YScGa2N4 (P4mm)

YScGa2N4 was derived from YScIn2N4 (P4mm; itself made from ScN by substitution) by replacing In by Ga.

VASP relaxed the cell in r2SCAN, with PBE PAW potentials (N, Sc_sv, Ga_d, Y_sv), a 520 eV cutoff, Gaussian smearing of 0.02 eV. That geometry also served for the hybrid HSEsol (VASP). A copy was also relaxed with PBEsol (VASP) and the machine-learned potential PET-OMat-S+D3(BJ).

Computing times, on virtual CPUs of a shared server
Method | k-points | One run
r2SCAN (VASP) | 8×8×3 | not given
PBEsol (VASP) | 8×8×3 | not given
SCAN (GPAW) | 8×8×3 | 3.4 min on 2 CPUs
HSEsol (VASP) | 5×5×2 | not given
PET-OMat-S+D3(BJ) | n/a | under 1 s on 1 CPU
One run is the wall time to compute the 8-atom cell from scratch, at fixed geometry with those k-points, plus any analysis of its bands, orbitals and charges, which differs between methods.

A machine-learned potential finds that this structure, once disturbed, distorts and gains at least 91 meV per atom. The HSEsol k-mesh misses a band edge, which was reached by a step of 0.14 eV along the r2SCAN bands.

Property | Method and value
Band gap (eV) | r2SCAN gives 0.91, HSEsol gives 1.48, PBEsol gives 0.41
Formation energy (eV/atom) | r2SCAN gives −1.067, PBEsol gives −1.003, PET-OMat-S+D3(BJ) gives −1.025
Volume per atom (Å³) | r2SCAN gives 11.58, PBEsol gives 11.39, PET-OMat-S+D3(BJ) gives 11.47
Highest TO phonon at Γ (cm⁻¹) | PBEsol gives 768, PET-OMat-S+D3(BJ) gives 745

In r2SCAN the gap is nearly direct; the valence edge is mainly N p; the conduction edge is mainly Sc d and Y d.

At 0 K, PBEsol finds it unstable, with imaginary vibration at the zone centre (down to 221i cm⁻¹).

The crystal is tetragonal (P4mm). Its primitive cell in POSCAR format:
YScGa2N4
1.0
3.2843 0 0
0 3.2843 0
0 0 8.5851
N Sc Y Ga
4 1 1 2
Direct
0 0 0.2584
0.5 0.5 0.5234
0 0 0.7383
0.5 0.5 0.9818
0 0 0.9779
0.5 0.5 0.2613
0 0 0.5113
0.5 0.5 0.7476

Y has 6 N at 2.25 to 2.40 Å; Sc has 6 N at 2.06 to 2.41 Å; Ga has 6 N at 1.92 to 2.32 Å.